Computed properties of Hg2Sn2S3Te (Cm)

This crystal was modelled from Pb2Sn2S3Te (Cm; itself made from PbS by substitution) by replacing Pb by Hg.

Method
Structure relaxed by PBEsol in the program GPAW. Relaxed separately: the machine-learned potential SevenNet-0, r2SCAN (VASP) and OFR2 (VASP).

Computing times, on virtual CPUs of a shared Intel Xeon server
Method | k-points | One run
PBEsol (GPAW) | 6×6×4 | 2.4 min on 4 CPUs
r2SCAN (VASP) | 6×6×4 | not given
OFR2 (VASP) | 6×6×4 | not given
r2SCAN0 (VASP) | 4×4×2 | not given
HSE06 (VASP) | 4×4×2 | not given
SevenNet-0 | n/a | under 1 s on 1 CPU
One run is the wall time to compute the 8-atom cell from scratch, at fixed geometry with those k-points, plus any analysis of its bands, orbitals and charges, which differs between methods.

A machine-learned potential finds that this structure, once disturbed, distorts and gains at least 22 meV per atom. Spin-orbit coupling is left out of the properties listed below, though the crystal holds Hg and Te. The formation energy's elemental references include the S8 molecule. Optical values are for the mean permittivity over polarisations, from direct transitions, broadened by 0.1 eV or more, and lack excitons, local fields and phonons. They have a k-mesh of their own, which can leave them a few per cent off. The onset of absorption is not the band gap. In tests on known crystals, it was typically 23% too low in PBEsol and 8% too low in r2SCAN. They have a k-mesh of their own (10×10×6), which can leave them a few per cent off. Free electrons have Gaussian fillings of 0.2 eV here, and an assumed damping of 0.1 eV. In tests on known metals, the reflectance of orange or red light was typically 5 points off, but up to 30 in coloured ones such as copper and gold. OFR2 is an orbital-free form of r2SCAN, made for metals, which takes the density's Laplacian in place of the kinetic energy density. OFR2 typically makes a semiconductor's gap 1.0 eV too narrow.

Properties
Band gap (eV): PBEsol gives 0.00, r2SCAN gives 0.28, OFR2 gives 0.00
Formation energy (eV/atom): PBEsol gives −0.271, SevenNet-0 gives −0.238, r2SCAN gives −0.253
Volume per atom (Å³): PBEsol gives 24.31, SevenNet-0 gives 27.31, r2SCAN gives 26.87, OFR2 gives 24.99
Onset of strong absorption (10 per μm), in eV: r2SCAN gives 1.06
Reflectance at 589 nm (%): PBEsol gives 47.4, r2SCAN gives 37.7, OFR2 gives 43.3
Refractive index at 589 nm: PBEsol gives 3.73, r2SCAN gives 3.28, OFR2 gives 3.61

It has no band gap in PBEsol.

Stability
At 0 K, SevenNet-0 finds it unstable, with imaginary vibration at the zone centre (down to 38i cm⁻¹).

Structure
The crystal is monoclinic (Cm). Its primitive cell in extended XYZ format, in Å:
8
Lattice="6.8389 -2.0515 -0.1107 6.8389 2.0515 -0.1107 -1.3564 0 6.9531" pbc="T T T"
S 1.054 0 2.791
S 10.936 0 3.955
S 5.166 0 0.785
Sn 6.199 0 3.236
Sn 2.509 0 5.009
Te 7.319 0 6.154
Hg 13.552 0 -0.165
Hg 10.067 0 1.575